Monoclinic Rh2NiCu5 from first principles

Rh2NiCu5 was built from Co2NiCu5 (C2/m; itself made from Cu by substitution) by replacing Co by Rh.

VASP relaxed the cell in PBEsol, with PBE PAW potentials (Ni, Cu, Rh_pv), a 500 eV cutoff, Gaussian smearing of 0.1 eV. That geometry also served for r2SCAN (VASP). A copy was also relaxed with the machine-learned potential PET-OMat-S.

Computing times, on virtual CPUs of a shared Intel Xeon server
Method | k-points | One run
PBEsol (VASP) | 10×10×10 | 5.7 min on 16 CPUs
r2SCAN (VASP) | 10×10×10 | 16 min on 16 CPUs
v2-sregTM (VASP) | 10×10×10 | 14 min on 16 CPUs
PET-OMat-S | n/a | under 1 s on 1 CPU
One run is the wall time to compute the 8-atom cell from scratch, at fixed geometry with those k-points, plus any analysis of its bands, orbitals and charges, which differs between methods.

A machine-learned potential finds that this structure, once disturbed, distorts and gains at least 67 meV per atom. The density of states is a broadened average over interpolated bands, and can be 20% or more from the value at the Fermi level itself. The spins were started parallel, and another order may lie lower.

The crystal is monoclinic (C2/m). Its primitive cell in JSON:
{"lattice_angstrom": [[2.6485, -4.2695, 0.0011], [2.6485, 4.2695, 0.0011], [-2.645, 0.0, 4.256]], "species": ["Rh", "Rh", "Ni", "Cu", "Cu", "Cu", "Cu", "Cu"], "fractional": [[0.0, 0.0, 0.5], [0.5, 0.5, 0.0], [0.0, 0.0, 0.0], [0.5, 0.0, 0.0], [0.5, 0.0, 0.5], [0.0, 0.5, 0.0], [0.0, 0.5, 0.5], [0.5, 0.5, 0.5]]}

At 0 K, PET-OMat-S finds it unstable against strain. In PBEsol it is unstable against its elements.

Method | Formation energy (eV/atom) | Spin moment per atom (μB) | Volume per atom (Å³) | Density of states at E_F (states/eV per atom)
PBEsol | 0.116 | 0.06 | 12.03 | 0.89
PET-OMat-S | 0.104 | n/a | 12.51 | n/a
r2SCAN | n/a | 0.15 | n/a | 0.64

It has no band gap in PBEsol, and the states at the Fermi level are mainly Rh d and Ni d.